Relaxed structures: In5PAs4

Films of In5PAs4 with (100) faces were cut to different thicknesses. Each has the bulk's composition, and bare surfaces. Indices refer to the conventional cell of the ordered crystal (I-4m2). On the cubic axes of the simpler crystal in which P and As aren't told apart, (100) is of the type {110}. The in-plane lattice was held at the bulk's, and all atoms relaxed.

The (100) surface of In5PAs4 (I-4m2), 4.3 Å film, relaxed in r2SCAN (VASP):
20
Lattice="4.2945 0 0 0 30.2892 0 0 0 15.1414" pbc="T T F"
As 2.147 8.806 6.138
As 2.147 21.038 6.121
As 2.147 2.921 6.209
As 2.147 26.931 6.213
P 2.147 14.908 6.523
In 0 1.786 7.177
In 0 7.762 7.225
In 0 19.953 7.163
In 0 25.898 7.298
In 0 13.87 7.398
In 2.147 29.014 7.744
In 2.147 10.754 7.843
In 2.147 22.907 7.917
In 2.147 4.808 7.979
In 2.147 16.931 7.964
P 0 30.052 8.618
As 0 11.787 8.929
As 0 18.066 8.933
As 0 5.894 9.02
As 0 23.95 9.004

The (100) surface of In5PAs4 (I-4m2), 4.3 Å film, relaxed in PBEsol (VASP):
20
Lattice="4.2826 0 0 0 30.1639 0 0 0 15.1414" pbc="T T F"
As 2.141 8.766 6.131
As 2.141 20.946 6.112
As 2.141 2.902 6.2
As 2.141 26.822 6.203
P 2.141 14.843 6.501
In 0 1.777 7.192
In 0 7.735 7.239
In 0 19.874 7.177
In 0 25.796 7.305
In 0 13.817 7.399
In 2.141 28.899 7.742
In 2.141 10.714 7.836
In 2.141 16.859 7.949
In 2.141 22.817 7.903
In 2.141 4.793 7.964
P 0 29.925 8.64
As 0 11.74 8.938
As 0 17.984 8.941
As 0 5.865 9.03
As 0 23.848 9.01

The (100) surface of In5PAs4 (I-4m2), 6.4 Å film, relaxed in r2SCAN (VASP):
30
Lattice="4.2945 0 0 0 30.2892 0 0 0 17.2829" pbc="T T F"
As 2.147 2.972 6.233
As 2.147 9.099 6.235
As 2.147 21.261 6.232
As 2.147 27.375 6.231
P 2.147 15.15 6.344
In 0 1.636 6.882
In 0 7.75 6.862
In 0 13.896 6.873
In 0 19.911 6.856
In 0 26.03 6.86
In 2.147 4.194 8.641
As 0 5.788 8.641
In 2.147 10.322 8.641
As 0 11.916 8.641
In 2.147 16.372 8.641
As 0 17.955 8.641
In 2.147 22.477 8.641
As 0 24.07 8.641
In 2.147 28.589 8.641
P 0 30.068 8.641
In 0 1.636 10.401
In 0 7.75 10.421
In 0 13.896 10.41
In 0 19.911 10.427
In 0 26.03 10.423
P 2.147 15.15 10.939
As 2.147 9.099 11.048
As 2.147 2.972 11.05
As 2.147 21.261 11.051
As 2.147 27.375 11.052

The (100) surface of In5PAs4 (I-4m2), 6.4 Å film, relaxed in PBEsol (VASP):
30
Lattice="4.2826 0 0 0 30.1639 0 0 0 17.2829" pbc="T T F"
As 2.141 2.969 6.231
As 2.141 9.073 6.232
As 2.141 21.179 6.23
As 2.141 27.27 6.23
P 2.141 15.097 6.339
In 0 1.636 6.904
In 0 7.728 6.886
In 0 13.846 6.894
In 0 19.832 6.878
In 0 25.927 6.884
In 2.141 4.159 8.641
As 0 5.753 8.641
In 2.141 10.263 8.641
As 0 11.856 8.641
In 2.141 16.283 8.641
As 0 17.866 8.641
In 2.141 22.362 8.641
As 0 23.955 8.641
In 2.141 28.456 8.641
P 0 29.932 8.641
In 0 1.636 10.378
In 0 7.728 10.397
In 0 13.846 10.389
In 0 19.832 10.404
In 0 25.927 10.399
P 2.141 15.097 10.944
As 2.141 2.969 11.052
As 2.141 9.073 11.05
As 2.141 21.179 11.053
As 2.141 27.27 11.053

The (100) surface of In5PAs4 (I-4m2), 8.6 Å film, relaxed in r2SCAN (VASP):
40
Lattice="4.2945 0 0 0 30.2892 0 0 0 19.4243" pbc="T T F"
As 2.147 2.943 6.242
As 2.147 9.094 6.167
As 2.147 21.235 6.183
P 2.147 15.155 6.278
As 2.147 27.379 6.259
In 0 13.959 6.929
In 0 7.831 6.966
In 0 19.957 6.958
In 0 26.095 7.027
In 0 1.701 7.076
In 2.147 10.456 8.444
In 2.147 4.355 8.488
In 2.147 16.467 8.474
In 2.147 22.571 8.475
In 2.147 28.696 8.564
As 0 5.897 8.719
As 0 11.997 8.652
As 0 18.004 8.688
As 0 24.111 8.726
P 0 30.133 8.789
P 2.147 14.988 10.635
As 2.147 2.86 10.736
As 2.147 8.967 10.698
As 2.147 21.041 10.705
As 2.147 27.142 10.772
In 0 7.427 10.949
In 0 13.551 10.86
In 0 19.5 10.937
In 0 1.323 10.951
In 0 25.601 10.981
In 2.147 16.845 12.348
In 2.147 10.951 12.398
In 2.147 4.812 12.466
In 2.147 22.975 12.458
In 2.147 29.104 12.495
P 0 0.01 13.146
As 0 6.091 13.242
As 0 12.234 13.165
As 0 18.087 13.183
As 0 24.238 13.257

The (100) surface of In5PAs4 (I-4m2), 8.6 Å film, relaxed in PBEsol (VASP):
40
Lattice="4.2826 0 0 0 30.1639 0 0 0 19.4243" pbc="T T F"
As 2.141 2.933 6.242
As 2.141 9.064 6.171
As 2.141 21.146 6.179
P 2.141 15.096 6.285
As 2.141 27.271 6.257
In 0 7.811 7
In 0 13.911 6.965
In 0 19.879 6.986
In 0 1.703 7.107
In 0 25.998 7.055
In 2.141 4.334 8.487
In 2.141 10.406 8.451
In 2.141 16.391 8.482
In 2.141 22.469 8.47
In 2.141 28.574 8.561
As 0 5.868 8.734
As 0 11.941 8.67
As 0 17.923 8.704
As 0 24.003 8.733
P 0 30 8.796
P 2.141 14.918 10.628
As 2.141 2.841 10.72
As 2.141 8.921 10.691
As 2.141 20.95 10.69
As 2.141 27.023 10.754
In 0 1.309 10.942
In 0 13.492 10.863
In 0 19.416 10.937
In 0 7.387 10.954
In 0 25.488 10.974
In 2.141 16.785 12.318
In 2.141 4.797 12.438
In 2.141 10.916 12.369
In 2.141 22.893 12.425
In 2.141 28.993 12.459
P 0 0.014 13.14
As 0 6.064 13.245
As 0 12.189 13.167
As 0 18.015 13.182
As 0 24.146 13.253
